Crystal record: In5Ga2As3Bi4 (R3m)

This crystal was derived from In5Ga2As3Sb4 (R3m; itself made from InSb by substitution) by replacing Sb by Bi.

How was it computed?
r2SCAN: meta-GGA DFT, gave the structure
PBEsol: plane-wave DFT, relaxed for itself

Computing times, on virtual CPUs of a shared AMD EPYC server
Method | k-points | One run
r2SCAN | 8×8×8 | 2.5 min on 4 CPUs
PBEsol | 8×8×8 | 3.5 min on 2 CPUs
r2SCAN+SOC | 8×8×8 | 6.3 min on 8 CPUs
HSE06 | 5×5×5 | 65 s on 16 CPUs
One run is the wall time to compute the 14-atom cell from scratch, at fixed geometry with those k-points, plus any analysis of its bands, orbitals and charges, which differs between methods.

For the thermal conductivity, force constants were fitted to randomly displaced supercells, with k-meshes of their own, for the phonons' Boltzmann equation with three-phonon, four-phonon and isotope scattering. The crystal is perfect, ordered and at its 0 K volume, and conduction and scattering by electrons are left out. With r2SCAN or PBEsol, half of about 90 measured crystals came within a fifth and nine in ten within a factor of 2, not counting the softest and most anharmonic, for which no value is given. Heat that tunnels between modes is added, by Wigner's formula. Where a gap was too narrow for Born charges, long-range dipole forces are left out, which in tests changed a value by up to about 10%. A random alloy can conduct several times less than an ordered one, and tens of times less if its masses differ widely. A learned potential lacks long-range dipole forces, and is typically 10 to 25% from DFT.

Where are the atoms?
The crystal is trigonal (R3m). Its primitive cell in extended XYZ format, in Å:
14
Lattice="-4.4943 0 0 2.2472 -3.8922 0 2.2472 1.2974 25.8645" pbc="T T T"
Ga 0 0 11.335
Ga 0 -2.595 3.608
As 2.247 -1.297 15.424
As 0 -2.595 11.957
As 0 -2.595 1.137
In 0 0 0.348
In 0 0 22.123
In 2.247 -1.297 18.056
In 0 -2.595 14.618
In -2.247 -1.297 7.424
Bi 0 -2.595 23.287
Bi 0 0 19.235
Bi 0 0 8.582
Bi -2.247 -1.297 4.519

What does the calculation predict?
Method | Formation energy (eV/atom) | Volume per atom (Å³) | Mean lattice thermal conductivity at 300 K (W/(m K)) | Bulk modulus (GPa)
r2SCAN | −0.137 | 32.32 | 2.11 | n/a
PBEsol | −0.001 | 31.89 | n/a | 43

It has no band gap in r2SCAN. With a new fit of force constants to other supercells, with denser k-meshes, and a denser mesh of phonons, r2SCAN gives a mean lattice thermal conductivity at 300 K of 2.32 W/(m K). The machine-learned potential PET-MAD-S 1.6 disagrees on the mean lattice thermal conductivity at 300 K, giving 3.51 W/(m K).

What is known of its stability?
At 0 K, r2SCAN finds no imaginary vibration at the zone centre, though PBEsol finds a vibration that is very soft or unstable.